Computed properties of Ni2HgSe3 (P-3m1)

This crystal was modelled from Pt2HgSe3 (P-3m1) by replacing Pt by Ni.

PBE: plane-wave DFT (Quantum ESPRESSO), gave the structure
PET-OMat-S: machine-learned potential, relaxed for itself

Computing times, on virtual CPUs of a shared server
Method | k-points | One run
PBE (Quantum ESPRESSO) | 5×5×6 | 4.6 min on 8 CPUs
PET-OMat-S | n/a | under 1 s on 1 CPU
One run is the wall time to compute the 12-atom cell from scratch, at fixed geometry with those k-points, plus any analysis of its bands, orbitals and charges, which differs between methods.

The density of states is a broadened average over interpolated bands, and can be 20% or more from the value at the Fermi level itself. The properties listed below are for a state with no moment on Ni.

data_Ni2HgSe3
_symmetry_space_group_name_H-M 'P-3m1'
_symmetry_Int_Tables_number 164
_cell_length_a 7.104
_cell_length_b 7.104
_cell_length_c 5.415
_cell_angle_alpha 90
_cell_angle_beta 90
_cell_angle_gamma 120
loop_
_atom_site_label
_atom_site_fract_x
_atom_site_fract_y
_atom_site_fract_z
Se1 0.1719 0.3438 0.218
Ni1 0 0 0
Ni2 0 0.5 0
Hg1 0.6667 0.3333 0.3448

Property | Method and value
Formation energy (eV/atom) | PBE gives −0.271, PET-OMat-S gives −0.262
Volume per atom (Å³) | PBE gives 19.72, PET-OMat-S gives 19.81
Bulk modulus (GPa) | PET-OMat-S gives 43
Density of states within 0.4 eV of E_F (states/eV per atom) | PBE gives 0.30

It has no band gap in PBE, and the states at the Fermi level are mainly Ni d and Se p.

At 0 K, PET-OMat-S finds no imaginary vibration in a supercell of 24 atoms.